Relaxed structures from a DFT study of H on As's site in BAs (F-43m); H relaxed off the site

They can include metastable forms, forms that only their symmetry keeps from distorting, and reference structures, such as a clean host or a free molecule. Many lattices were held, and may come from another functional.

A supercell with the defect (31 As, 32 B and 1 H atoms, charge -1, net moment 1 μB), relaxed in r2SCAN:
64
Lattice="0 9.573 0 -9.573 0 0 0 0 9.573" pbc="T T T"
B -4.794 0 0.007
B -2.389 2.393 0.001
B -4.791 4.785 0.01
B -7.178 7.186 0.004
B -2.393 7.184 0.009
As -3.591 1.196 1.198
As -6.008 3.571 1.199
As -1.19 3.587 1.198
As -8.377 5.984 1.198
As -3.595 5.985 1.198
As -5.987 8.376 1.211
As -1.177 8.395 1.194
H -7.861 0.65 1.745
B -2.384 0.005 2.389
B -4.794 2.387 2.394
B -7.181 4.787 2.394
B -2.399 4.794 2.381
B -9.567 7.187 2.394
B -4.783 7.18 2.388
B -7.159 9.544 2.423
B -0.079 2.498 2.47
As -5.987 1.184 3.591
As -1.177 1.2 3.572
As -8.379 3.585 3.584
As -3.59 3.585 3.584
As -5.983 5.982 3.591
As -1.195 5.981 3.585
As -8.365 8.371 3.597
As -3.587 8.379 3.588
B -9.567 0 4.78
B -4.783 0.006 4.787
B -7.178 2.39 4.781
B -2.393 2.385 4.783
B -9.563 4.793 4.787
B -4.786 4.783 4.786
B -7.183 7.176 4.791
B -2.388 7.182 4.785
As -8.377 1.196 5.983
As -3.595 1.196 5.982
As -5.99 3.586 5.988
As -1.196 3.588 5.978
As -8.378 5.984 5.983
As -3.59 5.982 5.985
As -5.983 8.376 5.985
As -1.195 8.382 5.986
B -7.181 0 7.18
B -2.399 0.013 7.173
B -4.791 2.384 7.182
B -0.001 2.395 7.177
B -7.191 4.793 7.174
B -2.392 4.786 7.181
B -9.563 7.179 7.174
B -4.786 7.181 7.184
As -6.008 1.195 8.396
As -1.19 1.196 8.38
As -8.383 3.586 8.381
As -3.595 3.584 8.383
As -5.99 5.979 8.381
As -1.196 5.989 8.38
As -8.379 8.383 8.382
As -3.59 8.383 8.382
B -7.131 2.475 9.492
B -0.079 9.497 9.469
B -0.001 4.79 9.572

A supercell with the defect (107 As, 108 B and 1 H atoms, charge -1, net moment 1 μB), relaxed in r2SCAN:
216
Lattice="0 14.3596 0 -14.3596 0 0 0 0 14.3596" pbc="T T T"
B -4.784 0.002 0
B -7.183 2.392 0.002
B -2.385 2.393 0
B -9.578 4.783 0.012
B -4.787 4.787 -0.001
B -11.968 7.179 0.001
B -7.181 7.18 0.002
B -2.395 7.182 -0.001
B -9.574 9.574 0
B -4.789 9.574 0.001
B 0.001 9.575 0.001
B -11.964 11.971 0.003
B -7.181 11.969 0
B -2.39 11.968 0.011
B -9.584 14.358 0.007
As -8.384 1.195 1.198
As -3.583 1.198 1.196
As -10.794 3.572 1.198
As -5.984 3.588 1.197
As -1.188 3.588 1.196
As -13.164 5.981 1.197
As -8.378 5.983 1.197
As -3.596 5.989 1.196
As -10.771 8.376 1.197
As -5.986 8.377 1.196
As -1.197 8.377 1.196
As -13.162 10.773 1.197
As -8.375 10.767 1.198
As -3.591 10.769 1.195
As -10.773 13.161 1.21
As -5.983 13.165 1.197
As -1.174 13.181 1.192
H -12.65 0.646 1.747
B -7.181 0 2.393
B -2.38 0.006 2.388
B -9.584 2.387 2.395
B -4.784 2.393 2.391
B -11.968 4.785 2.394
B -7.181 4.786 2.393
B -2.398 4.794 2.381
B -9.572 7.18 2.394
B -4.791 7.184 2.392
B 0 7.18 2.392
B -11.965 9.574 2.393
B -7.178 9.573 2.392
B -2.393 9.574 2.393
B -14.352 11.973 2.395
B -9.57 11.962 2.389
B -4.784 11.969 2.393
B -11.946 14.326 2.427
B -0.079 2.502 2.474
As -10.773 1.184 3.592
As -5.983 1.197 3.588
As -1.174 1.201 3.573
As -13.163 3.587 3.585
As -8.383 3.587 3.586
As -3.583 3.587 3.586
As -10.772 5.981 3.588
As -5.983 5.981 3.589
As -1.194 5.979 3.587
As -13.163 8.377 3.589
As -8.376 8.376 3.59
As -3.589 8.376 3.589
As -10.769 10.769 3.592
As -5.981 10.771 3.589
As -1.194 10.774 3.585
As -13.15 13.155 3.599
As -8.378 13.162 3.591
As -3.582 13.168 3.585
B -9.57 0.005 4.791
B -4.784 0.001 4.784
B -11.964 2.39 4.782
B -7.181 2.393 4.784
B -2.39 2.383 4.785
B -14.348 4.794 4.793
B -9.575 4.786 4.785
B -4.783 4.784 4.783
B -11.965 7.181 4.787
B -7.179 7.178 4.786
B -2.391 7.178 4.783
B -9.572 9.572 4.787
B -4.785 9.574 4.786
B 0 9.575 4.785
B -11.97 11.958 4.795
B -7.179 11.967 4.786
B -2.391 11.969 4.784
B -14.352 14.358 4.78
As -13.162 1.196 5.98
As -8.375 1.195 5.986
As -3.591 1.198 5.984
As -10.773 3.588 5.981
As -5.984 3.589 5.981
As -1.193 3.588 5.978
As -13.163 5.989 5.989
As -8.378 5.981 5.983
As -3.588 5.981 5.981
As -10.769 8.376 5.984
As -5.982 8.376 5.983
As -1.196 8.377 5.981
As -13.161 10.765 5.988
As -8.375 10.77 5.984
As -3.588 10.772 5.981
As -10.769 13.161 5.984
As -5.981 13.164 5.982
As -1.194 13.168 5.979
B -11.965 0 7.179
B -7.178 0.001 7.18
B -2.393 0.001 7.179
B -9.574 2.394 7.179
B -4.789 2.392 7.179
B 0.001 2.393 7.178
B -11.966 4.788 7.18
B -7.18 4.786 7.179
B -2.392 4.785 7.176
B -9.573 7.178 7.181
B -4.785 7.179 7.179
B 0.001 7.184 7.182
B -11.967 9.571 7.182
B -7.179 9.573 7.18
B -2.393 9.575 7.178
B -9.572 11.966 7.181
B -4.785 11.967 7.179
B 0 11.968 7.178
As -10.771 1.196 8.377
As -5.986 1.197 8.376
As -1.197 1.197 8.376
As -13.164 3.589 8.376
As -8.379 3.589 8.378
As -3.591 3.59 8.374
As -10.771 5.982 8.379
As -5.984 5.982 8.377
As -1.197 5.983 8.375
As -13.163 8.377 8.376
As -8.377 8.375 8.378
As -3.59 8.377 8.376
As -10.769 10.769 8.377
As -5.982 10.77 8.377
As -1.197 10.772 8.376
As -13.163 13.164 8.376
As -8.376 13.163 8.377
As -3.589 13.164 8.377
B -9.572 -0.001 9.573
B -4.791 0.002 9.569
B 0 0.001 9.573
B -11.968 2.393 9.574
B -7.181 2.392 9.573
B -2.395 2.395 9.571
B -9.576 4.783 9.577
B -4.788 4.786 9.573
B -0.002 4.788 9.571
B -11.968 7.182 9.571
B -7.181 7.178 9.575
B -2.394 7.18 9.573
B -9.573 9.572 9.575
B -4.785 9.574 9.574
B 0.001 9.571 9.569
B -11.965 11.966 9.572
B -7.179 11.967 9.575
B -2.391 11.97 9.575
As -13.164 1.197 10.772
As -8.378 1.197 10.771
As -3.596 1.197 10.764
As -10.775 3.587 10.777
As -5.986 3.589 10.772
As -1.197 3.589 10.769
As -13.165 5.988 10.765
As -8.38 5.98 10.773
As -3.591 5.983 10.77
As -10.771 8.374 10.772
As -5.984 8.376 10.771
As -1.197 8.378 10.77
As -13.163 10.764 10.764
As -8.378 10.77 10.772
As -3.588 10.772 10.772
As -10.772 13.165 10.772
As -5.983 13.164 10.772
As -1.194 13.166 10.774
B -11.968 -0.001 11.968
B -7.181 0 11.967
B -2.398 0.012 11.959
B -9.578 2.382 11.97
B -4.787 2.394 11.966
B -0.002 2.395 11.965
B -11.979 4.792 11.961
B -7.185 4.783 11.97
B -2.393 4.787 11.966
B -9.576 7.176 11.97
B -4.788 7.18 11.967
B -0.002 7.182 11.965
B -11.966 9.573 11.965
B -7.18 9.574 11.967
B -2.392 9.577 11.968
B -14.348 11.96 11.959
B -9.575 11.968 11.967
B -4.783 11.97 11.969
As -10.794 1.195 13.181
As -5.984 1.197 13.165
As -1.188 1.197 13.165
As -13.17 3.587 13.166
As -8.386 3.585 13.168
As -3.586 3.587 13.166
As -10.775 5.976 13.166
As -5.986 5.981 13.164
As -1.197 5.984 13.164
As -13.164 8.377 13.164
As -8.379 8.375 13.164
As -3.591 8.379 13.163
As -10.773 10.772 13.165
As -5.984 10.772 13.164
As -1.193 10.775 13.165
As -13.163 13.168 13.166
As -8.383 13.167 13.166
As -3.583 13.167 13.166
B -11.916 2.476 14.277
B -0.079 14.279 14.251
B -0.002 4.788 14.358

A supercell with the defect (31 As, 32 B and 1 H atoms, charge -1, net moment 1 μB), relaxed in HSE06 with r2SCAN's correction to the forces for the k-mesh:
64
Lattice="0 9.5368 0 -9.5368 0 0 0 0 9.5368" pbc="T T T"
B -4.776 0 0.006
B -2.38 2.384 0.001
B -4.773 4.767 0.009
B -7.15 7.159 0.003
B -2.383 7.158 0.009
As -3.578 1.192 1.193
As -5.985 3.558 1.195
As -1.187 3.575 1.193
As -8.346 5.961 1.193
As -3.581 5.962 1.193
As -5.964 8.344 1.206
As -1.172 8.362 1.19
H -7.839 0.645 1.741
B -2.375 0.006 2.379
B -4.776 2.379 2.384
B -7.153 4.77 2.385
B -2.39 4.776 2.372
B -9.53 7.159 2.385
B -4.764 7.153 2.379
B -7.132 9.505 2.416
B -0.075 2.488 2.457
As -5.964 1.179 3.578
As -1.172 1.195 3.559
As -8.346 3.573 3.571
As -3.576 3.571 3.57
As -5.96 5.959 3.578
As -1.191 5.958 3.571
As -8.334 8.337 3.585
As -3.573 8.347 3.574
B -9.53 0 4.762
B -4.764 0.006 4.768
B -7.15 2.382 4.763
B -2.383 2.376 4.764
B -9.527 4.776 4.769
B -4.767 4.764 4.768
B -7.154 7.148 4.774
B -2.379 7.155 4.766
As -8.346 1.192 5.96
As -3.581 1.192 5.959
As -5.967 3.572 5.965
As -1.192 3.574 5.955
As -8.346 5.961 5.961
As -3.576 5.959 5.962
As -5.96 8.344 5.963
As -1.191 8.35 5.963
B -2.39 0.013 7.146
B -0.002 2.387 7.148
B -7.163 4.774 7.147
B -9.527 7.152 7.146
B -7.153 0 7.152
B -4.773 2.375 7.155
B -2.383 4.768 7.154
B -4.767 7.154 7.157
As -1.187 1.192 8.347
As -8.354 3.573 8.348
As -5.968 5.956 8.35
As -1.192 5.966 8.347
As -8.346 8.351 8.349
As -5.985 1.19 8.364
As -3.582 3.571 8.351
As -3.576 8.351 8.35
B -0.075 9.464 9.433
B -7.109 2.463 9.459
B -0.002 4.773 9.535
